Orthorhombic Fe5Ru from first principles

Fe5Ru was modelled from Fe5Ir (Cmmm) by replacing Ir by Ru.

How was it computed?
The geometry is from r2SCAN (our DFT code, 500 eV cutoff) under symmetry constraints. Values from PBEsol (our DFT code) and the machine-learned potential PET-OMat-S follow a separate relaxation.

Computing times, on virtual CPUs of a shared AMD EPYC server
Method | k-points | One run
r2SCAN (our DFT code) | 11×11×10 | 1.9 min on 2 CPUs
PBEsol (our DFT code) | 11×11×10 | 89 s on 1 CPU
v2-sregTM (VASP) | 11×11×10 | not given
r2SCAN (our DFT code, second run) | 11×11×10 | 68 s on 2 CPUs
PET-OMat-S | n/a | under 1 s on 1 CPU
PBEsol+DMFT (w2dynamics) | 10×10×10 | not given
One run is the wall time to compute the 6-atom cell from scratch, at fixed geometry with those k-points, plus any analysis of its bands, orbitals and charges, which differs between methods. DMFT's k-points and times are for primitive cells, which can have fewer atoms, and one run covers its bands and all the iterations of its loop.

r2SCAN tends to overstate a metal's moments. The density of states is a broadened average over interpolated bands, and can be 20% or more from the value at the Fermi level itself. Bulk Fe5Ru was computed with parallel spins. At its relaxed geometry under PBEsol, the lower of two antiparallel starts ends about 50 meV per magnetic atom higher, and no other order was tried. That test may not hold for r2SCAN, which finds much larger moments.

Where are the atoms?
data_Fe5Ru
_symmetry_space_group_name_H-M 'Cmmm'
_symmetry_Int_Tables_number 65
_cell_length_a 4.132
_cell_length_b 8.593
_cell_length_c 4.146
_cell_angle_alpha 90
_cell_angle_beta 90
_cell_angle_gamma 90
loop_
_atom_site_label
_atom_site_fract_x
_atom_site_fract_y
_atom_site_fract_z
Fe1 0 0 0
Fe2 0 0.3305 0
Fe3 0 0.1667 0.5
Ru1 0 0.5 0.5

What does the calculation predict?
Formation energy (eV/atom): r2SCAN gives 0.025, PBEsol gives 0.082, PET-OMat-S gives 0.072
Spin moment per atom (μB): r2SCAN gives 2.42, PBEsol gives 1.98
Volume per atom (Å³): r2SCAN gives 12.27, PBEsol gives 11.50, PET-OMat-S gives 12.08
Bulk modulus (GPa): PBEsol gives 220, PET-OMat-S gives 150
Density of states at E_F (states/eV per atom): r2SCAN gives 0.86, PBEsol gives 1.00
Shear modulus (GPa): PBEsol gives 100, PET-OMat-S gives 78

It has no band gap in r2SCAN, and the states at the Fermi level are mainly Fe d and Ru d. Dynamical mean-field theory (PBEsol+DMFT in w2dynamics; U = 6.6 eV and J = 0.82 eV on Fe d; U = 4.7 eV and J = 0.62 eV on Ru d) describes the paramagnet at 600 K. Such results depend on U and J. The paramagnet is a bad metal, in which d electrons of Fe scatter too strongly to form quasiparticles, so it has no mass enhancement. It has unscreened d moments of up to 2.1 μB.

What is known of its stability?
At 0 K, r2SCAN finds no imaginary vibration at the zone centre. In r2SCAN it is unstable against its elements.